Relaxed structures: Li3RuNi3O8

In Li3RuNi3O8, every Ru atom was replaced by V or Cu. Each began in the structure of Li3RuNi3O8, and the atoms and the lattice relaxed within its symmetry.

Li3RuNi3O8 (R-3m), spin-polarized, relaxed in PBE (VASP):
{"group": "R-3m", "cell": {"a": 5.907, "c": 14.34}, "sites": [["Li", "9d", 0, 0.5, 0.5], ["Ni", "9e", 0, 0.5, 0], ["O", "6c", 0, 0, 0.2682], ["O", "18h", 0.0155, 0.5077, 0.7415], ["Ru", "3a", 0, 0, 0]]}

Li3RuNi3O8 (R-3m), spin-polarized, relaxed in r2SCAN+rVV10 (VASP):
{"group": "R-3m", "cell": {"a": 5.835, "c": 14.101}, "sites": [["Li", "9d", 0, 0.5, 0.5], ["Ni", "9e", 0, 0.5, 0], ["O", "6c", 0, 0, 0.2667], ["O", "18h", 0.0167, 0.5084, 0.7432], ["Ru", "3a", 0, 0, 0]]}

Li3VNi3O8 (R-3m), spin-polarized, unstable to distortion according to a learned potential, relaxed in r2SCAN+rVV10 (VASP):
{"group": "R-3m", "cell": {"a": 5.726, "c": 14.255}, "sites": [["Li", "9d", 0, 0.5, 0.5], ["Ni", "9e", 0, 0.5, 0], ["O", "6c", 0, 0, 0.2625], ["O", "18h", 0.0194, 0.5097, 0.7409], ["V", "3a", 0, 0, 0]]}

Li3CuNi3O8 (R-3m), spin-polarized, relaxed in PBE (VASP) (doubtful):
{"group": "R-3m", "cell": {"a": 5.766, "c": 14.395}, "sites": [["Cu", "3a", 0, 0, 0], ["Li", "9d", 0, 0.5, 0.5], ["Ni", "9e", 0, 0.5, 0], ["O", "6c", 0, 0, 0.2535], ["O", "18h", 0.0122, 0.5061, 0.2645]]}
